Orthorhombic RbAgCrF6 from first principles

The starting structure is that of CsCuTlF6 (Imma), with Cu replaced by Cr, Cs replaced by Rb, and Tl replaced by Ag.

VASP relaxed the atoms and the lattice in PBE+U, with PBE PAW potentials (F, Cr_pv, Rb_sv, Ag), a 520 eV cutoff, Gaussian smearing of 0.05 eV, U = 3.7 eV on Cr d and 4×4×4 k-points along the computed cell's own vectors. r2SCAN was run once at that geometry, with no U, from the same starting spins. Its potential for Cr has the 3p shell in the core. The spins are collinear and spin–orbit coupling is left out, so no moment has an orbital part. An atom's moment is the part within a sphere round it, so the atoms' moments needn't add up to the cell's. In a test, such moments on V to Ni lay typically 0.2 to 0.4 μB from measured ordered moments. In a test, a search of spin orders like the one below ended with antiparallel spins for three in four known antiferromagnets, and with parallel ones for seven in eight ferromagnets.

Computing times, on virtual CPUs of a shared Intel Xeon server
Method | k-points | Work | Runs | Total CPU time
PBE+U (VASP) | 4×4×4 | 1 cell of 18 atoms, relaxed | 5 | 6.1 h
r2SCAN (VASP) | 4×4×4 | 1 cell of 18 atoms, fixed geometry | 1 | 7.1 h
A total includes any relaxation, mostly from another method's geometry, and further runs for band edges, spin states, other properties or references, whose cells and meshes can differ.

The atoms moved far, or the cell changed much in shape, as it relaxed. So its bonds may not be those of the starting structure. In a metal, r2SCAN tends to overstate moments. The PBE+U formation energy is against the pure elements, each relaxed by the same method but with no U on Cr. It includes the fitted corrections of Wang et al. (2021) that the Materials Project uses: −0.462 eV for each F and −1.999 eV for each Cr. In a test on known compounds, such values lay typically 0.05 eV per atom from measured enthalpies, and over 0.18 in one case of ten. It doesn't show whether the crystal is stable against other compounds.

Property | Method and value
Net spin moment of the 18-atom cell | PBE+U gives 5.50 μB, r2SCAN gives 5.50 μB
Formation energy | PBE+U gives −2.550 eV/atom
Volume | PBE+U gives 16.67 Å³ per atom

In PBE+U the state given has parallel spins, and no gap or one of under 0.1 eV. Its spins started with sizes of 4 μB on Cr. The crystal was first relaxed from a start with parallel spins, and one other pattern of signs was then tried at that geometry. The first state is the one given. The other had antiparallel spins that cancel, and lay within 1 meV per atom of Cr of it, above or below. So small a difference leaves the true order open. The relaxation kept the symmetry of the atoms and their starting spins. Any distortions of under 0.02 Å were then averaged out.

The crystal is orthorhombic (Imma). Its 18-atom cell in fractional coordinates:
a, b, c = 7.499, 7.499, 7.499 Å; α, β, γ = 119.19°, 119.97°, 90.73°
F 0.3327 0.0827 0.25
F 0.0332 0.7832 0.25
F 0.3107 0.6107 0.163
F 0.9477 0.1478 0.337
F 0.3107 0.1478 0.7
F 0.9477 0.6107 0.8
F 0.6673 0.9173 0.75
F 0.9668 0.2168 0.75
F 0.6893 0.3893 0.837
F 0.0523 0.8522 0.663
F 0.6893 0.8522 0.3
F 0.0523 0.3893 0.2
Cr 0 0 0.5
Cr 0 0.5 0
Rb 0.34 0.59 0.75
Rb 0.66 0.41 0.25
Ag 0 0 0
Ag 0.5 0 0.5

Spin moments in μB, in the same order of atoms:
PBE+U: −0.04 0.00 −0.01 −0.01 −0.01 −0.01 −0.04 0.00 −0.01 −0.01 −0.01 −0.01 2.85 2.85 0.00 0.00 −0.09 −0.09
r2SCAN: −0.01 0.00 0.00 0.00 0.00 0.00 −0.01 0.00 0.00 0.00 0.00 0.00 2.71 2.71 0.00 0.00 −0.03 −0.03